Monoclinic MnFe2PtPd2 from first principles

This crystal was modelled from MnFe2PtNi2 (P2/m; itself made from NiFe by substitution) by replacing Ni by Pd.

VASP relaxed the cell in PBEsol, with PBE PAW potentials (Mn_pv, Fe, Pd, Pt), a 500 eV cutoff, Gaussian smearing of 0.1 eV. That geometry also served for r2SCAN (VASP). A copy was also relaxed with the machine-learned potential PET-OMat-S.

Computing times, on virtual CPUs of a shared Intel Xeon server
Method | k-points | One run
PBEsol (VASP) | 9×15×6 | not given
r2SCAN (VASP) | 9×15×6 | not given
PET-OMat-S | n/a | under 1 s on 1 CPU
PBEsol+DMFT (w2dynamics) | 12×8×6 | 19 min on 8 CPUs
One run is the wall time to compute the 6-atom cell from scratch, at fixed geometry with those k-points, plus any analysis of its bands, orbitals and charges, which differs between methods. DMFT's k-points and times are for primitive cells, which can have fewer atoms, and one run covers its bands and all the iterations of its loop.

The formation energy's elemental references include antiferromagnetic fcc Mn. The density of states is a broadened average over interpolated bands, and can be 20% or more from the value at the Fermi level itself. Bulk MnFe2PtPd2 was computed with parallel spins. At its relaxed geometry under PBEsol, one antiparallel start ends about 20 meV per magnetic atom lower, so the moment, gap and stability given are not the ground state's.

The crystal is monoclinic (P2/m). Its primitive cell in POSCAR format:
MnFe2PtPd2
1.0
4.5569 0 -0.094
0 2.7314 0
-0.1706 0 6.5339
Mn Fe Pd Pt
1 2 2 1
Direct
0 0 0
0.6505 0 0.3407
0.3495 0 0.6593
0.1568 0.5 0.3347
0.8432 0.5 0.6653
0.5 0.5 0

At 0 K, PET-OMat-S finds no imaginary vibration in a supercell of 24 atoms.

Formation energy (eV/atom): PBEsol gives −0.100, PET-OMat-S gives −0.160
Spin moment per atom (μB): PBEsol gives 1.75, r2SCAN gives 1.87
Volume per atom (Å³): PBEsol gives 13.55, PET-OMat-S gives 14.22
Bulk modulus (GPa): PET-OMat-S gives 156
Density of states at E_F (states/eV per atom): PBEsol gives 0.66, r2SCAN gives 0.53

It has no band gap in PBEsol. Dynamical mean-field theory (PBEsol+DMFT in w2dynamics; U = 6.6 eV and J = 0.82 eV on Fe d; U = 6 eV and J = 0.76 eV on Mn d; U = 5.1 eV and J = 0.7 eV on Pd d) describes the paramagnet at 600 K. Such results depend on U and J. The paramagnet is a metal whose carriers scatter off the localised d electrons of Mn, so no mass enhancement is given. It has unscreened d moments of up to 3.8 μB.